Relaxed structures: Pt2B

The outermost plane of Pt on both faces of a (010) film of Pt2B was replaced by Ni, Pd or Au. The film has 9 atoms in its cell. They relaxed, at the in-plane lattice that an earlier step gave it.

A (010) film of Pt2B, about 8 Å thick, relaxed in PBEsol (our DFT code):
9
Lattice="3.2613 0 0 0 4.2424 0 0 0 20.4106" pbc="T T F"
Pt 0 3.188 6.646
B 1.631 2.19 7.441
Pt 0 1.044 8.262
Pt 1.631 3.158 9.361
B 0 0 10.205
Pt 1.631 1.085 11.05
Pt 0 3.199 12.149
B 1.631 2.052 12.969
Pt 0 1.055 13.764

A (010) film of Pt2B, about 8 Å thick, relaxed in r2SCAN (our DFT code):
9
Lattice="3.2613 0 0 0 4.2424 0 0 0 20.4106" pbc="T T F"
Pt 0 3.176 6.568
B 1.631 2.215 7.419
Pt 0 1.044 8.215
Pt 1.631 3.159 9.357
B 0 0 10.205
Pt 1.631 1.083 11.053
Pt 0 3.199 12.196
B 1.631 2.028 12.992
Pt 0 1.067 13.843

A (010) film of Pt2B, about 8 Å thick, relaxed in TM (VASP):
9
Lattice="3.2613 0 0 0 4.2424 0 0 0 20.4106" pbc="T T F"
Pt 0 3.192 6.659
B 1.631 2.169 7.432
Pt 0 1.051 8.285
Pt 1.631 3.161 9.35
B 0 0 10.205
Pt 1.631 1.082 11.061
Pt 0 3.192 12.125
B 1.631 2.073 12.979
Pt 0 1.05 13.751

A (010) film of Pt2B, about 8 Å thick, with Ni for the outermost Pt, relaxed in PBEsol (our DFT code):
9
Lattice="3.2613 0 0 0 4.2424 0 0 0 20.1196" pbc="T T F"
Ni 0 3.152 6.908
B 1.631 2.062 7.331
Pt 0 1.017 8.133
Pt 1.631 3.174 9.161
B 0 0 10.06
Pt 1.631 1.068 10.958
Pt 0 3.226 11.986
B 1.631 2.18 12.789
Ni 0 1.09 13.212

A (010) film of Pt2B, about 8 Å thick, with Ni for the outermost Pt, relaxed in r2SCAN (our DFT code):
9
Lattice="3.2613 0 0 0 4.2424 0 0 0 20.1196" pbc="T T F"
Ni 0 3.149 6.853
B 1.631 2.07 7.302
Pt 0 1.014 8.089
Pt 1.631 3.18 9.149
B 0 0 10.06
Pt 1.631 1.062 10.97
Pt 0 3.228 12.03
B 1.631 2.173 12.818
Ni 0 1.094 13.266

A (010) film of Pt2B, about 8 Å thick, with Ni for the outermost Pt, relaxed in TM (VASP):
9
Lattice="3.2613 0 0 0 4.2424 0 0 0 20.1196" pbc="T T F"
Ni 0 3.168 6.907
B 1.631 2.065 7.31
Pt 0 1.036 8.155
Pt 1.631 3.179 9.153
B 0 0 10.06
Pt 1.631 1.063 10.967
Pt 0 3.207 11.964
B 1.631 2.177 12.809
Ni 0 1.074 13.212

A (010) film of Pt2B, about 8 Å thick, with Pd for the outermost Pt, relaxed in PBEsol (our DFT code):
9
Lattice="3.2613 0 0 0 4.2424 0 0 0 20.1196" pbc="T T F"
Pd 0 3.182 6.544
B 1.631 2.092 7.335
Pt 0 1.057 8.147
Pt 1.631 3.174 9.17
B 0 0 10.06
Pt 1.631 1.068 10.95
Pt 0 3.185 11.972
B 1.631 2.151 12.785
Pd 0 1.061 13.576

A (010) film of Pt2B, about 8 Å thick, with Pd for the outermost Pt, relaxed in r2SCAN (our DFT code):
9
Lattice="3.2613 0 0 0 4.2424 0 0 0 20.1196" pbc="T T F"
Pd 0 3.173 6.455
B 1.631 2.108 7.314
Pt 0 1.057 8.097
Pt 1.631 3.177 9.165
B 0 0 10.06
Pt 1.631 1.065 10.954
Pt 0 3.186 12.022
B 1.631 2.134 12.805
Pd 0 1.07 13.664

A (010) film of Pt2B, about 8 Å thick, with Pd for the outermost Pt, relaxed in TM (VASP):
9
Lattice="3.2613 0 0 0 4.2424 0 0 0 20.1196" pbc="T T F"
Pd 0 3.194 6.555
B 1.631 2.078 7.322
Pt 0 1.069 8.172
Pt 1.631 3.179 9.159
B 0 0 10.06
Pt 1.631 1.063 10.96
Pt 0 3.173 11.947
B 1.631 2.164 12.797
Pd 0 1.048 13.565

A (010) film of Pt2B, about 8 Å thick, with Au for the outermost Pt, relaxed in PBEsol (our DFT code):
9
Lattice="3.2613 0 0 0 4.2424 0 0 0 20.1196" pbc="T T F"
Au 0 3.164 6.322
B 1.631 2.163 7.359
Pt 0 1.054 8.119
Pt 1.631 3.161 9.199
B 0 0 10.06
Pt 1.631 1.081 10.92
Pt 0 3.189 12
B 1.631 2.08 12.761
Au 0 1.079 13.797

A (010) film of Pt2B, about 8 Å thick, with Au for the outermost Pt, relaxed in r2SCAN (our DFT code):
9
Lattice="3.2613 0 0 0 4.2424 0 0 0 20.1196" pbc="T T F"
Au 0 3.139 6.229
B 1.631 2.185 7.335
Pt 0 1.063 8.087
Pt 1.631 3.168 9.187
B 0 0 10.06
Pt 1.631 1.075 10.933
Pt 0 3.179 12.032
B 1.631 2.058 12.784
Au 0 1.103 13.891

A (010) film of Pt2B, about 8 Å thick, with Au for the outermost Pt, relaxed in TM (VASP):
9
Lattice="3.2613 0 0 0 4.2424 0 0 0 20.1196" pbc="T T F"
Au 0 3.169 6.33
B 1.631 2.148 7.35
Pt 0 1.057 8.139
Pt 1.631 3.162 9.192
B 0 0 10.06
Pt 1.631 1.081 10.928
Pt 0 3.185 11.981
B 1.631 2.094 12.77
Au 0 1.074 13.79
